Relaxed structures: Ba5Sr4

One point defect at a time was put into Ba5Sr4: Sr-on-Ba antisite (next to 4 Ba and 4 Sr); Sr interstitial. The perfect cell has 27 atoms. Its lattice was held, and the atoms relaxed.

A neutral Sr-on-Ba antisite (next to 4 Ba and 4 Sr) in Ba5Sr4 (I4/mmm), 27-atom cell, relaxed in r2SCAN:
{"group": "Fmm2", "cell": {"a": 15.035, "b": 20.898, "c": 20.898}, "sites": [["Ba", "4a", 0, 0, 0.6674], ["Ba", "4a", 0, 0, 0.9992], ["Ba", "8c", 0, 0.1653, 0.1676], ["Ba", "8d", 0.1655, 0, 0.4991], ["Ba", "8d", 0.167, 0, 0.1663], ["Ba", "8d", 0.1683, 0, 0.8332], ["Ba", "16e", 0.1659, 0.1673, 0.6667], ["Sr", "4a", 0, 0, 0.3315], ["Sr", "8c", 0, 0.1678, 0.8353], ["Sr", "8c", 0, 0.1684, 0.4983], ["Sr", "16e", 0.1658, 0.1677, 0.3351], ["Sr", "16e", 0.1663, 0.1684, 0.9987]]}

A neutral Sr-on-Ba antisite (next to 4 Ba and 4 Sr) in Ba5Sr4 (I4/mmm), 27-atom cell, relaxed in PBEsol:
{"group": "Fmm2", "cell": {"a": 14.504, "b": 20.237, "c": 20.237}, "sites": [["Ba", "4a", 0, 0, 0.667], ["Ba", "4a", 0, 0, 0], ["Ba", "8c", 0, 0.1659, 0.1669], ["Ba", "8d", 0.1658, 0, 0.4994], ["Ba", "8d", 0.1666, 0, 0.1668], ["Ba", "8d", 0.1672, 0, 0.833], ["Ba", "16e", 0.1663, 0.1667, 0.6668], ["Sr", "4a", 0, 0, 0.332], ["Sr", "8c", 0, 0.1677, 0.8348], ["Sr", "8c", 0, 0.1682, 0.499], ["Sr", "16e", 0.1659, 0.1672, 0.3346], ["Sr", "16e", 0.1666, 0.1679, 0.999]]}

A neutral Sr interstitial in Ba5Sr4 (I4/mmm), 27-atom cell, relaxed in r2SCAN:
28
Lattice="7.3885 7.3885 -7.5173 7.3885 -7.3885 7.5173 7.3885 -7.3885 -7.5173" pbc="T T T"
Ba 9.916 2.7 -10.054
Sr 14.843 -4.786 -10.03
Sr 17.237 -7.256 -7.505
Ba 7.398 -7.194 -7.472
Sr 12.416 -7.091 -7.47
Ba 12.333 -2.332 -7.499
Sr 7.372 -2.286 -7.412
Sr 7.447 2.551 -7.434
Sr 14.822 -4.795 -5.151
Ba 9.919 -9.659 -5.127
Ba 19.771 -9.75 -5.096
Sr 5.046 0.274 -5.085
Ba 9.86 -4.735 -4.953
Sr 9.842 0.129 -5.012
Sr 17.124 -7.993 -2.597
Ba 12.386 -12.128 -2.521
Ba 17.227 -12.119 -2.546
Ba 7.275 -7.242 -2.529
Sr 12.596 -7.196 -2.542
Sr 7.182 -2.25 -2.503
Ba 12.568 -2.334 -2.515
Sr 2.587 -1.418 -2.517
Ba 9.869 -4.751 -0.082
Ba 4.928 -4.809 0.028
Ba 9.926 -9.644 0.065
Sr 7.331 -2.323 2.32
Ba 12.342 -12.159 2.429
Ba 7.388 -7.215 2.42

A neutral Sr interstitial in Ba5Sr4 (I4/mmm), 27-atom cell, relaxed in PBEsol:
28
Lattice="7.155 7.155 -7.252 7.155 -7.155 7.252 7.155 -7.155 -7.252" pbc="T T T"
Sr 14.385 -4.598 -9.678
Ba 9.676 2.617 -9.698
Sr 16.693 -7.041 -7.262
Ba 7.155 -6.956 -7.184
Sr 12.025 -6.839 -7.209
Ba 11.946 -2.263 -7.222
Sr 7.237 2.489 -7.177
Sr 7.132 -2.232 -7.145
Sr 14.379 -4.611 -4.962
Ba 9.613 -9.33 -4.94
Sr 4.884 0.284 -4.898
Ba 9.544 -4.595 -4.768
Sr 9.532 0.104 -4.81
Ba 16.67 -11.726 -2.456
Sr 16.587 -7.751 -2.511
Sr 12.195 -6.969 -2.457
Ba 12.003 -11.76 -2.433
Ba 7.009 -7.009 -2.444
Ba 12.174 -2.255 -2.42
Sr 6.924 -2.223 -2.411
Sr 2.472 -1.361 -2.418
Ba 9.553 -4.62 -0.092
Ba 9.622 -9.313 0.048
Ba 4.763 -4.685 0.079
Sr 7.089 -2.274 2.226
Ba 11.943 -11.789 2.294
Ba 7.15 -6.987 2.317
Ba 11.996 -2.297 2.316
